Ag2SnMn3O8 (Cmc21)

The starting structure is that of Li2SnMn3O8 (Cmc21), with Li replaced by Ag.

VASP relaxed the atoms and the lattice in PBE+U, with PBE PAW potentials (O, Mn_pv, Ag, Sn_d), a 520 eV cutoff, Gaussian smearing of 0.05 eV, U = 3.9 eV on Mn d and 4×4×2 k-points along the computed cell's own vectors. r2SCAN was run once at that geometry, with no U, from the same starting spins. The spins are collinear and spin–orbit coupling is left out, so no moment has an orbital part. An atom's moment is the part within a sphere round it, so the atoms' moments needn't add up to the cell's. In a test, such moments on V to Ni lay typically 0.2 to 0.4 μB from measured ordered moments. In a test, a search of spin orders like the one below ended with antiparallel spins for three in four known antiferromagnets, and with parallel ones for seven in eight ferromagnets.

Computing times, on virtual CPUs of a shared Intel Xeon server
Method | k-points | Work | Runs | Total CPU time
PBE+U (VASP) | 4×4×2 | 1 cell of 28 atoms, relaxed | 5 | 3.9 h
r2SCAN (VASP) | 4×4×2 | 1 cell of 28 atoms, fixed geometry | 1 | 1.7 h
A total includes any relaxation, mostly from another method's geometry, and further runs for band edges, spin states, other properties or references, whose cells and meshes can differ.

The PBE+U formation energy is against the pure elements, each relaxed by the same method but with no U on Mn. It includes the fitted corrections of Wang et al. (2021) that the Materials Project uses: −0.687 eV for each O and −1.668 eV for each Mn. In a test on known compounds, such values lay typically 0.05 eV per atom from measured enthalpies, and over 0.18 in one case of ten. It doesn't show whether the crystal is stable against other compounds.

The crystal is orthorhombic, Cmc21 (No. 36), with a = 5.950 Å, b = 11.404 Å, c = 10.273 Å. These and the sites are of the conventional cell, and the computed one has 28 atoms.

Element | Site | Position | Spin moment in PBE+U (μB) | Spin moment in r2SCAN (μB)
O | 8b | 0.2537, 0.3861, 0.3945 | −0.03 | 0.02
O | 4a | 0, 0.0441, 0.1657 | −0.11 | −0.06
O | 4a | 0, 0.1696, 0.3746 | −0.14 | −0.06
O | 4a | 0, 0.4886, 0.2232 | −0.10 | −0.03
O | 8b | 0.2119, 0.2529, 0.1606 | −0.07 | 0.01
O | 4a | 0, 0.6546, 0.3897 | −0.04 | 0.01
Mn | 8b | 0.2486, 0.0883, 0.2848 | 3.98 | 3.80
Mn | 4a | 0, 0.3222, 0.2866 | 3.47 | 3.14
Ag | 4a | 0, 0.1366, 0.5983 | −0.12 | −0.06
Ag | 4a | 0, 0.5194, 0.0229 | −0.02 | 0.02
Sn | 4a | 0, 0.1908, 0.0073 | 0.03 | 0.04

Net spin moment of the 28-atom cell: PBE+U gives 22.00 μB, r2SCAN gives 22.00 μB
Formation energy: PBE+U gives −1.537 eV/atom
Volume: PBE+U gives 12.45 Å³ per atom

In PBE+U the state given has parallel spins, and a gap at the computed k-points. Its spins started with sizes of 5 μB on Mn. The crystal was first relaxed from a start with parallel spins, and two other patterns of signs were then tried at that geometry. The first state is the one given. The nearest other had antiparallel spins that cancel, and lay 16 meV per atom of Mn above it. An order that wasn't tried may lie lower. The relaxation kept the symmetry of the atoms and their starting spins. Any distortions of under 0.02 Å were then averaged out.